Crystal record: Co2Nb2O7 (C2/c)

The starting structure is that of Zn2V2O7 (C2/c), with Zn replaced by Co, and V replaced by Nb.

Method
VASP relaxed the atoms and the lattice in PBE+U, with PBE PAW potentials (O, Co, Nb_pv), a 520 eV cutoff, Gaussian smearing of 0.05 eV, U = 3.32 eV on Co d and 4×4×2 k-points along the computed cell's own vectors. r2SCAN was run once at that geometry, with no U, from the same starting spins. The spins are collinear and spin–orbit coupling is left out, so no moment has an orbital part. An atom's moment is the part within a sphere round it, so the atoms' moments needn't add up to the cell's. In a test, such moments on V to Ni lay typically 0.2 to 0.4 μB from measured ordered moments. In a test, a search of spin orders like the one below ended with antiparallel spins for three in four known antiferromagnets, and with parallel ones for seven in eight ferromagnets.

Computing times, on virtual CPUs of a shared server
Method | k-points | Work | Runs | Total CPU time
PBE+U (VASP) | 4×4×2 | 1 cell of 22 atoms, relaxed | 8 | 6.1 h
r2SCAN (VASP) | 4×4×2 | 1 cell of 22 atoms, fixed geometry | 1 | 2.2 h
A total includes any relaxation, mostly from another method's geometry, and further runs for band edges, spin states, other properties or references, whose cells and meshes can differ.

The PBE+U formation energy is against the pure elements, each relaxed by the same method but with no U on Co. It includes the fitted corrections of Wang et al. (2021) that the Materials Project uses: −0.687 eV for each O and −1.638 eV for each Co. In a test on known compounds, such values lay typically 0.05 eV per atom from measured enthalpies, and over 0.18 in one case of ten. It doesn't show whether the crystal is stable against other compounds.

Structure
The crystal is monoclinic (C2/c). Its 22-atom cell in extended XYZ format, in Å:
22
Lattice="4.0144 -4.1892 0.0621 4.0144 4.1892 0.0621 -3.8369 0 10.0087" pbc="T T T"
O -0.472 -0.507 6.275
O 2.746 -0.507 8.862
O 4.664 0.507 3.858
O 1.446 0.507 1.271
O 2.524 0.874 6.017
O -0.25 0.874 9.121
O 1.668 -0.874 4.116
O 4.442 -0.874 1.012
O 3.055 2.681 2.564
O 1.137 -2.681 7.569
O 4.284 -2.385 3.771
O 1.827 -2.385 1.357
O -0.092 2.385 6.362
O 2.365 2.385 8.776
Co 2.623 -0.69 0.277
Co 3.487 -0.69 4.851
Co 1.568 0.69 9.856
Co 0.705 0.69 5.281
Nb -0.663 -2.112 7.14
Nb 2.936 -2.112 7.998
Nb 4.855 2.112 2.993
Nb 1.256 2.112 2.135

Spin moments in μB, in the same order of atoms:
PBE+U: −0.03 0.03 −0.03 0.03 −0.06 0.06 −0.06 0.06 0.00 0.00 −0.05 0.05 −0.05 0.05 2.68 −2.68 2.68 −2.68 −0.03 0.03 −0.03 0.03
r2SCAN: −0.04 0.04 −0.04 0.04 −0.08 0.08 −0.08 0.08 0.00 0.00 −0.07 0.07 −0.07 0.07 2.62 −2.62 2.62 −2.62 −0.03 0.03 −0.03 0.03

Results
Property | Method and value
Net spin moment of the 22-atom cell | PBE+U gives 0.00 μB, r2SCAN gives 0.00 μB
Formation energy | PBE+U gives −2.375 eV/atom
Volume | PBE+U gives 15.39 Å³ per atom

In PBE+U the state given has antiparallel spins that cancel, and a gap at the computed k-points. Its spins started with sizes of 4 μB on Co. The crystal was first relaxed from a start with parallel spins, and two other patterns of signs were then tried at that geometry. The lower lay 4 meV per atom of Co below the first state, so it was relaxed in its turn and is the one given. The first had parallel spins, with a net moment of 12.00 μB for this cell. So small a difference leaves the true order open. The relaxation kept the symmetry of the atoms and their starting spins. Any distortions of under 0.02 Å were then averaged out.